Relaxed structures: NbO2

In NbO2 at 6 GPa, every Nb atom was replaced by V or Ta. Each began in the structure of NbO2, and the atoms and the lattice relaxed at 6 GPa within its symmetry.

NbO2 (P42/mnm), at 6 GPa, relaxed in PBEsol (ABINIT):
{"group": "P4_2/mnm", "cell": {"a": 4.885, "c": 2.862}, "sites": [["Nb", "2a", 0, 0, 0], ["O", "4f", 0.2115, 0.7885, 0.5]]}

NbO2 (P42/mnm), at 6 GPa, relaxed in AM05 (VASP):
{"group": "P4_2/mnm", "cell": {"a": 4.887, "c": 2.856}, "sites": [["Nb", "2a", 0, 0, 0], ["O", "4f", 0.2116, 0.7884, 0.5]]}

NbO2 (P42/mnm), at 6 GPa, relaxed in revTPSS (VASP) (doubtful: the pseudopotential, basis or grid may have caused an error):
{"group": "P4_2/mnm", "cell": {"a": 4.977, "c": 2.886}, "sites": [["Nb", "2a", 0, 0, 0], ["O", "4f", 0.2133, 0.7867, 0.5]]}

VO2 (P42/mnm), at 6 GPa, spin-polarized, relaxed in PBEsol (ABINIT):
{"group": "P4_2/mnm", "cell": {"a": 4.509, "c": 2.792}, "sites": [["O", "4f", 0.2019, 0.7981, 0.5], ["V", "2a", 0, 0, 0]]}

VO2 (P42/mnm), at 6 GPa, spin-polarized, relaxed in AM05 (VASP):
{"group": "P4_2/mnm", "cell": {"a": 4.507, "c": 2.783}, "sites": [["O", "4f", 0.2019, 0.7981, 0.5], ["V", "2a", 0, 0, 0]]}

TaO2 (P42/mnm), at 6 GPa, relaxed in PBEsol (ABINIT):
{"group": "P4_2/mnm", "cell": {"a": 4.917, "c": 2.835}, "sites": [["O", "4f", 0.2134, 0.7866, 0.5], ["Ta", "2a", 0, 0, 0]]}

TaO2 (P42/mnm), at 6 GPa, relaxed in AM05 (VASP):
{"group": "P4_2/mnm", "cell": {"a": 4.922, "c": 2.828}, "sites": [["O", "4f", 0.2137, 0.7863, 0.5], ["Ta", "2a", 0, 0, 0]]}

TaO2 (P42/mnm), at 6 GPa, relaxed in revTPSS (VASP):
{"group": "P4_2/mnm", "cell": {"a": 4.961, "c": 2.83}, "sites": [["O", "4f", 0.2155, 0.7845, 0.5], ["Ta", "2a", 0, 0, 0]]}
